Crystal record: LiCd2InSe4 (I-42m)

LiCd2InSe4 was derived from AgCd2InSe4 (I-42m) by replacing Ag by Li.

Structure relaxed by PBEsol in the program VASP. Also run on that structure: G0W0@PBE (VASP). Relaxed separately: the machine-learned potential PET-OMAD-S+D3(BJ) and MS0 (VASP).

Computing times, on virtual CPUs of a shared Intel Xeon server
Method | k-points | One run
PBEsol (VASP) | 6×6×6 | 3.7 min on 1 CPU
MS0 (VASP) | 6×6×6 | 3.4 min on 8 CPUs
HSE12s (VASP) | 3×3×3 | 5.9 min on 8 CPUs
HSE06 (VASP) | 3×3×3 | 3.3 min on 16 CPUs
G0W0@PBE (VASP) | 3×3×3 | 18 min on 16 CPUs
evGW@r2SCAN (VASP) | 2×2×2 | 7.7 min on 16 CPUs
PET-OMAD-S+D3(BJ) | n/a | under 1 s on 1 CPU
One run is the wall time to compute the 8-atom cell from scratch, at fixed geometry with those k-points, plus any analysis of its bands, orbitals and charges, which differs between methods. Semilocal runs correct the energies, forces and stresses of HSE06 (VASP) for a coarse k-mesh, and a single run's time leaves them out.

The G0W0@PBE gap is rough, as its basis and k-mesh aren't fully converged. MS0 is the first meta-GGA “made simple”. MS0 typically makes a semiconductor's gap 0.6 eV too narrow.

{"space_group": "I-42m (No. 121)", "abc_angstrom": [6.03, 6.03, 11.907], "angles": [90, 90, 90], "sites": [["Se", "8i", 0.2456, 0.2456, 0.1198], ["Li", "2a", 0, 0, 0], ["Cd", "4d", 0, 0.5, 0.25], ["In", "2b", 0, 0, 0.5]]}

Li has 4 Se at 2.53 Å; Cd has 4 Se at 2.64 Å; In has 4 Se at 2.60 Å.

Property | Method and value
Band gap (eV) | PBEsol gives 1.11, G0W0@PBE gives 2.12, MS0 gives 1.61
Formation energy (eV/atom) | PBEsol gives −0.701, PET-OMAD-S+D3(BJ) gives −0.642, MS0 gives −0.788
Volume per atom (Å³) | PBEsol gives 27.06, PET-OMAD-S+D3(BJ) gives 25.92, MS0 gives 27.65
Bulk modulus (GPa) | PBEsol gives 41, PET-OMAD-S+D3(BJ) gives 45
Harmonic-mean electron mass (m_e) | PBEsol gives 0.126
Harmonic-mean hole mass (m_e) | PBEsol gives 0.30

In PBEsol the gap is direct; the valence edge is mainly Se p; the conduction edge is mainly Se s, Cd s and Se p. evGW@r2SCAN tends to overestimate gaps. The self-consistent evGW@r2SCAN in the program VASP gives a band gap of 2.51 eV.

At 0 K, PBEsol finds no imaginary vibration at the zone centre.